Monoclinic Co2NiPO7 from first principles

The starting structure is that of Mn2VPO7 (Cm), with Mn replaced by Co, and V replaced by Ni.

Method
VASP relaxed the atoms and the lattice in PBE+U, with PBE PAW potentials (O, P, Co, Ni_pv), a 520 eV cutoff, Gaussian smearing of 0.05 eV, U = 3.32 eV on Co d, U = 6.2 eV on Ni d and 4×4×4 k-points along the computed cell's own vectors. r2SCAN was run once at that geometry, with no U, from the same starting spins. The spins are collinear and spin–orbit coupling is left out, so no moment has an orbital part. An atom's moment is the part within a sphere round it, so the atoms' moments needn't add up to the cell's. In a test, such moments on V to Ni lay typically 0.2 to 0.4 μB from measured ordered moments. In a test, a search of spin orders like the one below ended with antiparallel spins for three in four known antiferromagnets, and with parallel ones for seven in eight ferromagnets.

Computing times, on virtual CPUs of a shared server
Method | k-points | Work | Runs | Total CPU time
PBE+U (VASP) | 4×4×4 | 1 cell of 22 atoms, relaxed | 31 | 29 h
r2SCAN (VASP) | 4×4×4 | 1 cell of 22 atoms, fixed geometry | 1 | 81 min
A total includes any relaxation, mostly from another method's geometry, and further runs for band edges, spin states, other properties or references, whose cells and meshes can differ.

A machine-learned potential finds that the relaxed structure, once disturbed, distorts and gains about 29 meV per atom or more. The PBE+U formation energy is against the pure elements, each relaxed by the same method but with no U on Co or Ni. It includes the fitted corrections of Wang et al. (2021) that the Materials Project uses: −0.687 eV for each O, −1.638 eV for each Co and −2.541 eV for each Ni. In a test on known compounds, such values lay typically 0.05 eV per atom from measured enthalpies, and over 0.18 in one case of ten. It doesn't show whether the crystal is stable against other compounds.

Results
Property | Method and value
Net spin moment of the 22-atom cell | PBE+U gives 0.00 μB, r2SCAN gives 0.00 μB
Formation energy | PBE+U gives −1.606 eV/atom
Volume | PBE+U gives 11.32 Å³ per atom

In PBE+U the state given has antiparallel spins that cancel, and a gap at the computed k-points. Its spins started with sizes of 4 μB on Co and 3 μB on Ni. The cell was doubled to hold this order. The crystal was first relaxed from a start with parallel spins, and two other patterns of signs were then tried at that geometry. The lower lay 174 meV per atom of Co or Ni below the first state, so it was relaxed in its turn and is the one given. The first had parallel spins, with a net moment of 21.98 μB for this cell. An order that wasn't tried may lie lower. The same was done from low starting moments on Co and Ni, which ended 54 meV per atom higher, with up to 1.8 μB on Co or Ni. The relaxation kept the symmetry of the atoms and their starting spins. Any distortions of under 0.02 Å were then averaged out.

Structure
The crystal is monoclinic (Cm). Its 22-atom cell in extended XYZ format, in Å:
22
Lattice="1.89 -4.0009 4.7192 -1.89 -4.0009 -4.7192 6.4428 0 -0.3843" pbc="T T T"
O 4.927 -4.001 -2.105
O 4.593 -4.001 -4.678
O 0.958 -4.001 -1.497
O 1.578 -2.508 2.132
O 1.578 -5.494 2.132
O 2.71 -1.276 -0.025
O 2.71 -6.726 -0.025
O 3.596 -4.001 2.806
O 3.261 -4.001 0.234
O 6.069 -4.001 3.03
O 2.91 -2.508 -2.779
O 2.91 -5.494 -2.779
O 5.931 -5.277 -0.217
O 5.931 -2.725 -0.217
P 6.13 -4.001 -1.037
P 4.799 -4.001 3.875
Co 3.366 -5.543 1.351
Co 3.366 -2.459 1.351
Co 6.588 -1.542 1.159
Co 6.588 -6.46 1.159
Ni 2.864 -4.001 -1.609
Ni 1.532 -4.001 3.303

Spin moments in μB, in the same order of atoms:
PBE+U: −0.14 −0.19 −0.07 0.10 0.10 0.08 0.08 0.14 0.19 0.07 −0.10 −0.10 −0.08 −0.08 −0.03 0.03 3.00 3.00 −3.00 −3.00 −2.05 2.05
r2SCAN: −0.15 −0.22 −0.08 0.11 0.11 0.09 0.09 0.15 0.22 0.08 −0.11 −0.11 −0.09 −0.09 −0.02 0.02 2.91 2.91 −2.91 −2.91 −1.84 1.84